Relaxed structures: SrCa3Rh

In SrCa3Rh, one Ca atom in 21 was replaced by Zr or Cd. All runs used one cell of 35 atoms, in which the atoms and the lattice relaxed.

SrCa3Rh (R-3m), relaxed in r2SCAN:
{"group": "R-3m", "cell": {"a": 7.998, "c": 9.78}, "sites": [["Ca", "9e", 0, 0.5, 0], ["Rh", "3b", 0, 0, 0.5], ["Sr", "3a", 0, 0, 0]]}

SrCa3Rh (R-3m), relaxed in PBEsol:
{"group": "R-3m", "cell": {"a": 7.886, "c": 9.637}, "sites": [["Ca", "9e", 0, 0.5, 0], ["Rh", "3b", 0, 0, 0.5], ["Sr", "3a", 0, 0, 0]]}

SrCa3Rh (R-3m), relaxed in HSE06:
{"group": "R-3m", "cell": {"a": 8.032, "c": 9.831}, "sites": [["Ca", "9e", 0, 0.5, 0], ["Rh", "3b", 0, 0, 0.5], ["Sr", "3a", 0, 0, 0]]}

Zr substituting for Ca in SrCa3Rh (R-3m), 1 in 21, relaxed in r2SCAN:
35
Lattice="5.5657 -5.6531 -5.6514 -5.5751 0.0022 -11.3144 11.1448 5.6652 0.0016" pbc="T T T"
Sr 0.003 -5.554 -16.847
Ca 5.491 -2.856 -14.173
Rh -2.505 -2.827 -14.138
Zr -0.007 -2.823 -14.139
Rh 2.491 -2.818 -14.14
Ca 8.413 -0.009 -14.141
Sr -0.017 -0.091 -11.431
Sr 11.135 0.127 -11.423
Ca 2.703 -2.824 -11.298
Sr 5.567 -0.024 -11.349
Ca 2.783 2.836 -11.313
Ca 8.406 2.84 -11.29
Ca -0.009 -2.818 -8.471
Rh 2.781 -2.824 -8.482
Ca 5.57 -2.83 -8.493
Rh 8.359 -2.809 -8.497
Ca -2.851 -0.015 -8.489
Ca 2.766 0.013 -8.493
Ca 8.353 0.009 -8.481
Ca 13.94 0.005 -8.469
Rh 2.728 2.832 -8.485
Ca 5.549 2.788 -8.468
Rh 8.347 2.826 -8.465
Ca 2.858 -2.824 -5.666
Ca 8.3 -2.823 -5.673
Sr -0.002 0.003 -5.656
Ca 2.807 2.828 -5.666
Sr 11.139 0.041 -5.613
Ca 8.333 2.842 -5.644
Sr 5.571 -0.109 -5.539
Ca 2.846 0.02 -2.823
Ca 8.294 0.026 -2.822
Rh 8.412 2.838 -2.826
Ca 5.591 2.882 -2.842
Ca 11.215 2.873 -2.79

Zr substituting for Ca in SrCa3Rh (R-3m), 1 in 21, relaxed in PBEsol:
35
Lattice="5.4919 -5.5691 -5.5687 -5.5037 0.0024 -11.1516 11.0018 5.5855 0.0016" pbc="T T T"
Sr 0.002 -5.469 -16.608
Ca 5.421 -2.812 -13.965
Rh -2.507 -2.785 -13.934
Zr -0.008 -2.78 -13.935
Rh 2.49 -2.775 -13.935
Ca 8.307 0.001 -13.937
Sr -0.019 -0.091 -11.262
Sr 10.989 0.129 -11.256
Sr 5.496 -0.018 -11.187
Ca 2.667 -2.781 -11.137
Ca 2.747 2.797 -11.15
Ca 8.297 2.803 -11.131
Rh 2.743 -2.781 -8.359
Ca 5.497 -2.785 -8.373
Rh 8.252 -2.767 -8.371
Ca -2.818 -0.01 -8.366
Ca 2.732 0.013 -8.37
Ca 8.244 0.012 -8.358
Rh 2.691 2.794 -8.362
Ca 13.757 0.01 -8.346
Ca 5.475 2.75 -8.348
Rh 8.237 2.79 -8.345
Ca 10.991 2.808 -8.343
Ca 2.82 -2.782 -5.58
Ca 8.192 -2.78 -5.585
Sr -0.002 0.003 -5.575
Ca 2.772 2.789 -5.583
Ca 8.225 2.804 -5.565
Sr 5.499 -0.106 -5.46
Sr 10.993 0.041 -5.529
Ca 2.813 0.016 -2.783
Ca 8.182 0.022 -2.78
Ca 5.522 2.842 -2.8
Rh 8.306 2.798 -2.785
Ca 11.068 2.835 -2.751

Zr substituting for Ca in SrCa3Rh (R-3m), 1 in 21, relaxed in HSE06:
35
Lattice="5.5933 -5.6852 -5.6816 -5.5932 0.0006 -11.3638 11.1869 5.6864 -0.0005" pbc="T T T"
Sr 0.014 -5.587 -16.92
Ca 5.511 -2.877 -14.241
Rh -2.471 -2.843 -14.201
Zr 0 -2.842 -14.205
Rh 2.471 -2.84 -14.209
Ca 8.455 -0.024 -14.208
Sr -0.013 -0.097 -11.489
Sr 11.185 0.118 -11.485
Sr 5.592 -0.028 -11.398
Ca 2.797 2.844 -11.364
Ca 2.712 -2.842 -11.349
Ca 8.451 2.843 -11.338
Ca -0.005 -2.835 -8.514
Rh 2.797 -2.842 -8.523
Ca 5.598 -2.849 -8.532
Rh 8.4 -2.825 -8.545
Ca -2.864 -0.023 -8.524
Ca 2.777 0.007 -8.533
Ca 8.39 0.001 -8.523
Ca 14.003 -0.005 -8.513
Rh 2.732 2.834 -8.525
Ca 5.569 2.798 -8.506
Rh 8.38 2.827 -8.501
Ca 2.881 -2.843 -5.696
Ca 8.33 -2.841 -5.708
Sr 0 0 -5.682
Ca 2.817 2.839 -5.695
Ca 8.37 2.848 -5.669
Sr 5.595 -0.116 -5.561
Sr 11.188 0.03 -5.648
Ca 5.618 2.889 -2.859
Ca 2.864 0.023 -2.839
Ca 8.326 0.026 -2.838
Rh 8.455 2.853 -2.839
Ca 11.27 2.879 -2.805

Cd substituting for Ca in SrCa3Rh (R-3m), 1 in 21, relaxed in r2SCAN:
35
Lattice="5.6457 -5.5922 -5.5939 -5.6767 0.0057 -11.2245 11.325 5.6145 0.0114" pbc="T T T"
Sr -0.098 -5.354 -16.529
Ca 5.642 -2.846 -14.072
Rh -2.722 -2.802 -14.03
Cd -0.024 -2.788 -14.017
Rh 2.674 -2.773 -14.005
Ca 2.925 -0.002 -14.023
Ca 8.352 0.041 -14
Sr 0.05 -0.221 -11.505
Sr 11.272 0.304 -11.473
Ca 2.887 -2.809 -11.226
Sr 5.662 -0.052 -11.207
Ca 2.816 2.816 -11.215
Ca 8.37 2.881 -11.226
Ca -2.751 0.025 -8.474
Ca -0.018 -2.773 -8.421
Rh 2.814 -2.79 -8.405
Ca 5.646 -2.808 -8.389
Rh 8.475 -2.802 -8.372
Ca 2.829 0.012 -8.411
Ca 8.477 0.017 -8.399
Ca 14.124 0.021 -8.388
Ca 5.649 2.735 -8.354
Rh 2.829 2.841 -8.402
Rh 8.479 2.836 -8.427
Ca 2.742 -2.772 -5.584
Ca 8.584 -2.847 -5.573
Sr -0.009 0.006 -5.608
Sr 11.291 0.085 -5.592
Ca 2.889 2.78 -5.594
Ca 8.419 2.845 -5.611
Sr 5.681 -0.27 -5.325
Ca 5.659 2.89 -2.851
Rh 8.478 2.785 -2.803
Ca 2.734 -0.014 -2.742
Ca 11.311 2.88 -2.727

Cd substituting for Ca in SrCa3Rh (R-3m), 1 in 21, relaxed in PBEsol:
35
Lattice="5.5635 -5.516 -5.5159 -5.5958 0.0085 -11.0726 11.1602 5.5377 0.0115" pbc="T T T"
Sr -0.1 -5.282 -16.307
Ca 5.553 -2.803 -13.876
Rh -2.698 -2.76 -13.841
Cd -0.025 -2.747 -13.826
Rh 2.648 -2.734 -13.811
Ca 2.89 0 -13.833
Ca 8.22 0.043 -13.807
Sr 0.049 -0.212 -11.345
Sr 11.108 0.287 -11.307
Ca 2.848 -2.769 -11.07
Ca 2.773 2.78 -11.062
Ca 8.245 2.843 -11.074
Sr 5.576 -0.039 -11.041
Ca -2.71 0.027 -8.355
Rh 2.773 -2.751 -8.29
Ca 5.563 -2.766 -8.269
Rh 8.352 -2.761 -8.256
Ca -0.018 -2.736 -8.311
Ca 2.782 0.015 -8.295
Ca 8.353 0.018 -8.284
Ca 13.923 0.02 -8.273
Rh 2.782 2.803 -8.287
Rh 8.353 2.796 -8.311
Ca 5.564 2.707 -8.239
Ca 8.46 -2.807 -5.494
Ca 2.697 -2.733 -5.509
Sr -0.009 0.007 -5.532
Sr 11.13 0.074 -5.527
Ca 2.837 2.746 -5.517
Ca 8.305 2.805 -5.535
Sr 5.597 -0.251 -5.261
Rh 8.36 2.748 -2.764
Ca 5.578 2.844 -2.813
Ca 2.692 -0.013 -2.708
Ca 11.153 2.838 -2.692

Cd substituting for Ca in SrCa3Rh (R-3m), 1 in 21, relaxed in HSE06:
35
Lattice="5.6766 -5.6239 -5.6222 -5.6997 0.0063 -11.2738 11.3751 5.6367 0.009" pbc="T T T"
Sr -0.089 -5.4 -16.621
Ca 5.673 -2.86 -14.133
Rh -2.738 -2.813 -14.091
Cd -0.018 -2.804 -14.082
Rh 2.701 -2.795 -14.072
Ca 2.939 -0.011 -14.09
Ca 8.4 0.039 -14.064
Sr 0.052 -0.209 -11.542
Sr 11.333 0.276 -11.509
Ca 2.904 -2.824 -11.28
Ca 2.831 2.826 -11.266
Ca 8.416 2.885 -11.281
Sr 5.689 -0.045 -11.248
Ca -0.013 -2.79 -8.461
Ca -2.764 0.026 -8.505
Rh 8.52 2.844 -8.466
Rh 2.832 -2.807 -8.445
Ca 5.676 -2.825 -8.428
Rh 8.518 -2.822 -8.414
Ca 2.843 0.01 -8.447
Ca 8.519 0.011 -8.44
Ca 14.195 0.012 -8.433
Ca 5.678 2.752 -8.392
Rh 2.847 2.851 -8.442
Ca 8.622 -2.863 -5.6
Ca 2.759 -2.791 -5.609
Sr -0.007 0.005 -5.634
Sr 11.349 0.067 -5.632
Ca 2.896 2.796 -5.62
Ca 8.466 2.849 -5.638
Sr 5.705 -0.254 -5.371
Ca 5.684 2.893 -2.866
Ca 2.751 -0.017 -2.762
Rh 8.515 2.795 -2.816
Ca 11.365 2.881 -2.748
